CoPt3Ni3 (Imm2)

CoPt3Ni3 was derived from CoPd3Ni3 (Imm2; itself made from Ni by substitution) by replacing Pd by Au, then replacing Au by Pt.

The geometry is from PBEsol (our DFT code, 420 eV cutoff) under symmetry constraints. Single-point runs followed with the hybrid HSE06 (our DFT code) and r2SCAN (VASP). Values from the machine-learned potential PET-OMat-S follow a separate relaxation.

Computing times, on virtual CPUs of a shared AMD EPYC server
Method | k-points | One run
PBEsol (our DFT code) | 13×13×13 | 3.7 min on 2 CPUs
r2SCAN (VASP) | 13×13×13 | not given
r2SCAN-L (VASP) | 13×13×13 | not given
HSE06 (our DFT code) | 11×11×11 | 3.3 min on 16 CPUs
HISS (our DFT code) | 11×11×11 | 4.3 min on 16 CPUs
PET-OMat-S | n/a | under 1 s on 1 CPU
PBEsol+DMFT (w2dynamics) | 14×14×14 | not given
One run is the wall time to compute the 7-atom cell from scratch, at fixed geometry with those k-points, plus any analysis of its bands, orbitals and charges, which differs between methods. DMFT's k-points and times are for primitive cells, which can have fewer atoms, and one run covers its bands and all the iterations of its loop.

HSE06 tends to make a metal's bands too wide and its moments too large, so a GGA is often nearer to measurement. The density of states is a broadened average over interpolated bands, and can be 20% or more from the value at the Fermi level itself. The spins were started parallel, and another order may lie lower.

The crystal is orthorhombic (Imm2). Its primitive cell in POSCAR format:
CoPt3Ni3
1.0
-2.6508 0 0
0 3.5794 0
1.3254 -1.7897 -9.2959
Co Ni Pt
1 3 3
Direct
0.7233 0.7233 0.4465
0.9948 0.9948 0.9895
0.2873 0.2873 0.5747
0.8514 0.8514 0.7028
0.5679 0.5679 0.1358
0.1533 0.1533 0.3066
0.4221 0.4221 0.8442

Property | Method and value
Formation energy (eV/atom) | PBEsol gives −0.039, PET-OMat-S gives −0.056
Spin moment per atom (μB) | PBEsol gives 0.71, HSE06 gives 0.85, r2SCAN gives 0.78
Volume per atom (Å³) | PBEsol gives 12.60, PET-OMat-S gives 13.06
Bulk modulus (GPa) | PET-OMat-S gives 207
Density of states at E_F (states/eV per atom) | PBEsol gives 1.24, HSE06 gives 0.37, r2SCAN gives 0.92

It has no band gap in PBEsol, and the states at the Fermi level are mainly Ni d and Pt d. It has none in HSE06 or HISS either. Dynamical mean-field theory (PBEsol+DMFT in w2dynamics; U = 7.3 eV and J = 0.88 eV on Co d; U = 8.5 eV and J = 0.93 eV on Ni d) describes the paramagnet at 600 K. Such results depend on U and J. The paramagnet is a metal whose quasiparticles are damped, so its mass enhancement is rough. It has a mass enhancement of 2.4 and unscreened d moments of up to 1.4 μB.

At 0 K, PET-OMat-S finds no imaginary vibration in a supercell of 56 atoms.